Crystal record: V3PtN (Pm-3m)

The starting structure is a calculated one from the Alexandria database (agm002535699).

The geometry is from PBEsol (our DFT code, 420 eV cutoff) under symmetry constraints. Values from the hybrid HSE06 (our DFT code), the machine-learned potential MACE-MPA-0 and r2SCAN (our DFT code) follow a separate relaxation.

Computing times, on virtual CPUs of a shared AMD EPYC server
Method | k-points | One run
PBEsol (our DFT code) | 10×10×10 | 10 s on 1 CPU
r2SCAN (our DFT code) | 10×10×10 | 9.5 s on 1 CPU
HSE06 (our DFT code) | 8×8×8 | 32 s on 4 CPUs
RPA@r2SCAN (VASP) | n/a | not given
MACE-MPA-0 | n/a | under 1 s on 1 CPU
PBEsol+DMFT (w2dynamics) | 16×16×16 | not given
One run is the wall time to compute the 5-atom cell from scratch, at fixed geometry with those k-points, plus any analysis of its bands, orbitals and charges, which differs between methods. The RPA's time for a cell covers about twenty starts of its program, on the primitive cell and several k-meshes, which count as one run. DMFT's k-points and times are for primitive cells, which can have fewer atoms, and one run covers its bands and all the iterations of its loop.

HSE06 tends to make a metal's bands too wide and its moments too large, so a GGA is often nearer to measurement. The density of states is a broadened average over interpolated bands, and can be 20% or more from the value at the Fermi level itself.

data_V3PtN
_symmetry_space_group_name_H-M 'Pm-3m'
_symmetry_Int_Tables_number 221
_cell_length_a 3.888
_cell_length_b 3.888
_cell_length_c 3.888
_cell_angle_alpha 90
_cell_angle_beta 90
_cell_angle_gamma 90
loop_
_atom_site_label
_atom_site_fract_x
_atom_site_fract_y
_atom_site_fract_z
N1 0.5 0.5 0.5
V1 0 0.5 0.5
Pt1 0 0 0

Property | Method and value
Formation energy (eV/atom) | PBEsol gives −0.897, HSE06 gives −0.866, MACE-MPA-0 gives −0.855, r2SCAN gives −0.886
Volume per atom (Å³) | PBEsol gives 11.75, HSE06 gives 11.71, MACE-MPA-0 gives 12.13, r2SCAN gives 11.96
Bulk modulus (GPa) | PBEsol gives 273, HSE06 gives 286, MACE-MPA-0 gives 246, r2SCAN gives 268
Density of states at E_F (states/eV per atom) | PBEsol gives 0.91, HSE06 gives 0.66, r2SCAN gives 0.90
Shear modulus (GPa) | PBEsol gives 139, HSE06 gives 85, MACE-MPA-0 gives 102, r2SCAN gives 122
Debye temperature from elasticity (K) | PBEsol gives 538, HSE06 gives 426, MACE-MPA-0 gives 466, r2SCAN gives 507
Highest phonon at Γ (cm⁻¹) | PBEsol gives 727, HSE06 gives 740, MACE-MPA-0 gives 498, r2SCAN gives 708

It has no band gap in PBEsol, and the states at the Fermi level are mainly V d. It has none in HSE06 either. Dynamical mean-field theory (PBEsol+DMFT in w2dynamics; U = 5.8 eV and J = 0.64 eV on V d; a static U of 6 eV on N p) describes the paramagnet at 600 K. Such results depend on U and J, and some true Mott insulators stay metals. The paramagnet is a Fermi liquid. It has a mass enhancement of 1.5 and no large unscreened d moment.

At 0 K, PBEsol finds no imaginary vibration at the zone centre. The RPA's numerical error is about 5 meV per atom in a crystal with a clear gap and 15 in one without, or at times three times that, so it doesn't resolve smaller differences. In RPA@r2SCAN (VASP), at the PBEsol geometry and so with some strain energy, this crystal's formation energy from the elements is −0.829 eV/atom.